Relaxed structures: Mg2Sc3GaO8

One point defect at a time was put into Mg2Sc3GaO8: Mg vacancy (site 2 of 2); Ga-on-Sc antisite (site 1 of 3); Sc vacancy (site 3 of 3). The perfect cell has 28 atoms. Its lattice was held, and the atoms relaxed.

Mg2Sc3GaO8 (Cm), relaxed in r2SCAN:
{"group": "Cm", "cell": {"a": 17.045, "b": 3.336, "c": 5.781, "beta": 96.43}, "sites": [["Ga", "2a", 0.1796, 0, 0.3924], ["Mg", "2a", 0.3275, 0, 0.1129], ["Mg", "2a", 0.3281, 0.5, 0.6068], ["O", "2a", 0.0588, 0.5, 0.8556], ["O", "2a", 0.0646, 0, 0.3525], ["O", "2a", 0.1825, 0.5, 0.5479], ["O", "2a", 0.1862, 0, 0.0734], ["O", "2a", 0.2973, 0, 0.4357], ["O", "2a", 0.3035, 0.5, 0.9328], ["O", "2a", 0.4446, 0, 0.1541], ["O", "2a", 0.4452, 0.5, 0.6432], ["Sc", "2a", 0.0037, 0.5, 0.5005], ["Sc", "2a", 0.1796, 0.5, 0.8924], ["Sc", "2a", 0.4988, 0.5, 0.9998]]}

Mg2Sc3GaO8 (Cm), relaxed in PBEsol:
{"group": "Cm", "cell": {"a": 17.015, "b": 3.332, "c": 5.772, "beta": 96.44}, "sites": [["Ga", "2a", 0.3207, 0.5, 0.6078], ["Mg", "2a", 0.1717, 0, 0.3929], ["Mg", "2a", 0.1721, 0.5, 0.8874], ["O", "2a", 0.054, 0, 0.3566], ["O", "2a", 0.0546, 0.5, 0.8456], ["O", "2a", 0.1969, 0, 0.0671], ["O", "2a", 0.2029, 0.5, 0.5647], ["O", "2a", 0.3144, 0.5, 0.9282], ["O", "2a", 0.318, 0, 0.451], ["O", "2a", 0.4359, 0.5, 0.6479], ["O", "2a", 0.4415, 0, 0.1442], ["Sc", "2a", 0.0007, 0, 0.0001], ["Sc", "2a", 0.3207, 0, 0.1077], ["Sc", "2a", 0.4959, 0, 0.499]]}

A neutral Mg vacancy (site 2 of 2) in Mg2Sc3GaO8 (Cm), 28-atom cell, spin-polarized, relaxed in r2SCAN:
27
Lattice="0 6.6721 0 0.6364 -3.336 -5.7455 -8.5224 -1.668 0.0156" pbc="T T T"
Sc -7.776 1.67 -5.702
O -4.909 1.652 -5.388
O -4.702 -1.625 -5.329
Mg -2.366 -1.712 -5.066
Mg -2.244 1.766 -5.04
O -0.433 -1.716 -4.874
O -0.329 1.707 -4.843
O -7.042 -1.739 -3.743
O -7.007 1.725 -3.689
Ga -5.166 -1.665 -3.518
Ga -5.093 1.632 -3.522
O -3.187 1.345 -3.391
O -3.162 -1.413 -3.265
Sc 0.304 4.968 -2.873
Sc -8.056 0.02 -2.823
O -4.988 3.327 -2.665
O -5.367 -0.02 -2.589
Mg -2.543 0.047 -2.112
O -0.634 0.016 -2.003
O -0.656 3.303 -2.046
O -7.394 3.295 -0.854
O -7.437 0.044 -0.76
Sc -5.393 3.341 -0.704
Sc -5.424 0.015 -0.604
O -3.342 -0.003 -0.353
O -3.289 3.39 -0.166
Sc -0.093 3.318 -0.044

A neutral Mg vacancy (site 2 of 2) in Mg2Sc3GaO8 (Cm), 28-atom cell, spin-polarized, relaxed in PBEsol:
27
Lattice="0 6.6643 0 0.636 -3.3321 -5.7373 -8.5075 -1.6661 0.0167" pbc="T T T"
Sc -7.762 1.655 -5.694
O -4.928 1.631 -5.379
O -4.721 -1.626 -5.347
Mg -2.379 -1.661 -5.057
Mg -2.264 1.686 -5.04
O -0.425 -1.702 -4.85
O -0.321 1.693 -4.817
O -7.023 -1.733 -3.754
O -7.022 1.729 -3.697
Ga -5.105 -1.638 -3.515
Ga -5.096 1.63 -3.509
O -3.193 -1.352 -3.256
O -3.211 1.342 -3.335
Sc -8.15 -3.33 -2.866
Sc -7.951 -0.012 -2.823
O -5.041 3.33 -2.694
O -5.478 -0.008 -2.576
Mg -2.524 0.038 -2.075
O -0.602 0.022 -2.004
O -0.606 3.305 -2.034
O -7.377 3.275 -0.861
O -7.439 0.042 -0.736
Sc -5.286 3.335 -0.714
Sc -5.414 0.007 -0.588
O -3.35 -0.017 -0.318
O -3.281 3.37 -0.281
Sc -0.089 3.313 -0.002

A neutral Ga-on-Sc antisite (site 1 of 3) in Mg2Sc3GaO8 (Cm), 28-atom cell, relaxed in r2SCAN:
28
Lattice="0 6.6721 0 0.6364 -3.336 -5.7455 -8.5224 -1.668 0.0156" pbc="T T T"
Sc 0.621 0.003 -5.745
Ga 0.618 3.334 -5.741
O -4.811 -1.667 -5.32
O -4.687 1.664 -5.306
Mg -2.352 -1.688 -5.102
Mg -2.382 1.688 -5.1
O -0.382 -1.74 -4.889
O -0.393 1.742 -4.896
O -7.006 1.668 -3.778
O -7.043 -1.667 -3.718
Ga -5.081 -1.667 -3.483
Ga -5.076 1.667 -3.494
O -3.103 -1.668 -3.239
O -3.089 1.669 -3.217
Sc -8.126 -0.002 -2.856
Sc -8.114 3.339 -2.853
O -5.179 0 -2.596
O -5.169 3.336 -2.592
Mg -2.663 0 -2.233
Mg -2.651 3.337 -2.247
O -0.699 -0.005 -1.993
O -0.664 3.341 -2.04
O -7.455 -0.078 -0.778
O -7.438 3.412 -0.774
Sc -5.414 -0.011 -0.605
Sc -5.393 3.344 -0.601
O -3.348 0.011 -0.393
O -3.288 3.326 -0.377

A neutral Ga-on-Sc antisite (site 1 of 3) in Mg2Sc3GaO8 (Cm), 28-atom cell, relaxed in PBEsol:
28
Lattice="0 6.6643 0 0.636 -3.3321 -5.7373 -8.5075 -1.6661 0.0167" pbc="T T T"
Sc 0.628 0.003 -5.735
Ga 0.624 3.33 -5.725
O -4.805 -1.665 -5.319
O -4.685 1.662 -5.309
Mg -2.345 -1.684 -5.094
Mg -2.373 1.684 -5.094
O -0.374 -1.727 -4.873
O -0.386 1.729 -4.881
O -7.001 1.665 -3.774
O -7.035 -1.664 -3.715
Ga -5.077 -1.665 -3.478
Ga -5.071 1.665 -3.491
O -3.102 -1.667 -3.234
O -3.089 1.667 -3.215
Sc -8.102 -0.003 -2.847
Sc -8.089 3.337 -2.843
O -5.182 0.001 -2.585
O -5.177 3.331 -2.582
Mg -2.653 0 -2.229
Mg -2.638 3.332 -2.242
O -0.685 -0.005 -1.997
O -0.649 3.337 -2.036
O -7.444 -0.071 -0.776
O -7.427 3.402 -0.772
Sc -5.407 -0.009 -0.604
Sc -5.386 3.338 -0.601
O -3.345 0.011 -0.392
O -3.289 3.322 -0.379

A neutral Sc vacancy (site 3 of 3) in Mg2Sc3GaO8 (Cm), 28-atom cell, spin-polarized, relaxed in r2SCAN:
27
Lattice="0 6.6721 0 0.6364 -3.336 -5.7455 -8.5224 -1.668 0.0156" pbc="T T T"
Sc -7.825 -1.618 -5.682
Sc -7.812 1.616 -5.656
O -4.705 -1.644 -5.327
O -4.775 1.644 -5.34
O -0.46 -1.664 -5.171
Mg -2.439 -1.642 -5.133
Mg -2.368 1.649 -5.104
O -0.424 1.658 -4.813
O -6.93 -1.492 -3.758
O -6.947 1.489 -3.734
Ga -5.027 -1.653 -3.497
Ga -5.059 1.651 -3.499
O -3.032 -1.665 -3.254
O -3.109 1.665 -3.271
Sc -8.086 0.003 -2.838
O -5.085 3.345 -2.652
O -5.002 -0.013 -2.558
Mg -2.768 0.006 -2.257
Mg -2.776 3.33 -2.281
O -0.857 3.05 -1.856
O -0.843 0.277 -1.844
O -7.346 0.014 -0.803
O -7.471 3.332 -0.71
Sc -5.481 3.338 -0.679
Sc -5.372 -0.005 -0.593
O -3.307 -0.014 -0.357
O -3.372 3.358 -0.414

A neutral Sc vacancy (site 3 of 3) in Mg2Sc3GaO8 (Cm), 28-atom cell, spin-polarized, relaxed in PBEsol:
27
Lattice="0 6.6643 0 0.636 -3.3321 -5.7373 -8.5075 -1.6661 0.0167" pbc="T T T"
Sc -7.819 -1.626 -5.662
Sc -7.817 1.623 -5.652
O -4.692 -1.645 -5.331
O -4.761 1.643 -5.342
O -0.441 -1.665 -5.174
Mg -2.417 -1.638 -5.128
Mg -2.372 1.642 -5.094
O -0.426 1.655 -4.806
O -6.929 -1.49 -3.76
O -6.948 1.493 -3.737
Ga -5.039 -1.649 -3.497
Ga -5.066 1.655 -3.496
O -3.029 -1.661 -3.25
O -3.114 1.668 -3.267
Sc -8.074 -0.005 -2.838
O -5.089 3.345 -2.638
O -5.003 -0.009 -2.549
Mg -2.735 0.014 -2.257
Mg -2.737 3.324 -2.274
O -0.823 0.31 -1.827
O -0.828 3.011 -1.833
O -7.327 0.006 -0.784
O -7.462 3.327 -0.698
Sc -5.476 3.333 -0.679
Sc -5.36 -0.004 -0.596
O -3.303 -0.018 -0.359
O -3.372 3.355 -0.416
